Computed properties of B5NP2As2 (R3m)

This crystal was derived from Ga5NP2As2 (R3m; itself made from GaAs by substitution) by replacing Ga by B.

Method
The geometry is from PBE (VASP, 520 eV cutoff) under symmetry constraints. Values from the machine-learned potential PET-OMAD-S follow a separate relaxation.

Computing times, on virtual CPUs of a shared server
Method | k-points | One run
PBE (VASP) | 8×8×8 | 2.1 min on 1 CPU
PET-OMAD-S | n/a | under 1 s on 1 CPU
One run is the wall time to compute the 10-atom cell from scratch, at fixed geometry with those k-points, plus any analysis of its bands, orbitals and charges, which differs between methods.

A machine-learned potential finds that this structure, once disturbed, distorts and gains at least 116 meV per atom. The formation energy's elemental references include orthorhombic P.

Structure
The crystal is trigonal, R3m (No. 160, hexagonal axes), with a = 3.203 Å, c = 38.944 Å. Its sites are N 3a (0, 0, 0.0489); P 3a (0, 0, 0.4451), 3a (0, 0, 0.2514); B 3a (0, 0, 0.0087), 3a (0, 0, 0.3952), 3a (0, 0, 0.7948), 3a (0, 0, 0.2013), 3a (0, 0, 0.6013); As 3a (0, 0, 0.8485), 3a (0, 0, 0.6548).

Properties
Method | Formation energy (eV/atom) | Volume per atom (Å³) | Bulk modulus (GPa)
PBE | −0.063 | 11.53 | n/a
PET-OMAD-S | −0.117 | 11.28 | 163

It has no band gap in PBE.

Stability
At 0 K, PET-OMAD-S finds it unstable, with imaginary vibration in a supercell of 40 atoms (down to 231i cm⁻¹).